Relaxed structures: LaAg2

In LaAg2, one Ag atom in 16 was replaced by Mg or Cd. All runs used one cell of 24 atoms, in which the atoms and the lattice relaxed.

Mg substituting for Ag in LaAg2 (Imma), 1 in 16, relaxed in PBEsol:
24
Lattice="-4.7975 -0.025 -7.1517 -4.7975 0.025 7.1517 -4.7975 8.1821 0.0282" pbc="T T T"
La -9.595 7.881 -5.358
La -7.079 4.412 -5.308
Ag -7.21 1.35 -3.933
Ag -4.798 2.711 -3.803
Ag -9.595 5.444 -3.322
Ag -7.19 6.83 -3.244
La -4.798 0.209 -1.849
La -7.264 3.804 -1.798
Ag -9.595 5.449 -0.308
Ag -12.013 6.827 -0.284
Ag -7.177 6.827 -0.284
Ag -4.798 5.389 -0.23
Ag -7.155 1.367 0.277
Ag -2.441 1.367 0.277
Ag -9.595 2.712 0.314
Mg -4.798 2.739 0.434
La -7.313 4.437 1.844
La -9.595 7.827 1.832
Ag -7.183 1.375 3.219
Ag -4.798 2.768 3.253
Ag -7.202 6.855 3.907
Ag -9.595 5.454 4.002
La -4.798 0.323 5.345
La -7.129 3.829 5.354

Cd substituting for Ag in LaAg2 (Imma), 1 in 16, relaxed in PBEsol:
24
Lattice="-4.7931 -0.0224 -7.1564 -4.7931 0.0224 7.1564 -4.7931 8.1822 0.0253" pbc="T T T"
La -9.586 7.872 -5.358
La -7.137 4.397 -5.331
Ag -7.196 1.346 -3.907
Ag -4.793 2.721 -3.844
Ag -9.586 5.442 -3.276
Ag -7.182 6.825 -3.249
La -4.793 0.242 -1.832
La -7.226 3.794 -1.782
Ag -9.586 5.444 -0.294
Ag -4.793 5.443 -0.276
Ag -11.986 6.827 -0.288
Ag -7.186 6.827 -0.288
Ag -7.187 1.347 0.294
Ag -2.399 1.347 0.294
Ag -9.586 2.727 0.326
Cd -4.793 2.739 0.354
La -7.242 4.42 1.825
La -9.586 7.867 1.817
Ag -7.183 1.368 3.249
Ag -4.793 2.76 3.27
Ag -9.586 5.451 3.946
Ag -7.197 6.847 3.908
La -4.793 0.314 5.369
La -7.153 3.817 5.374
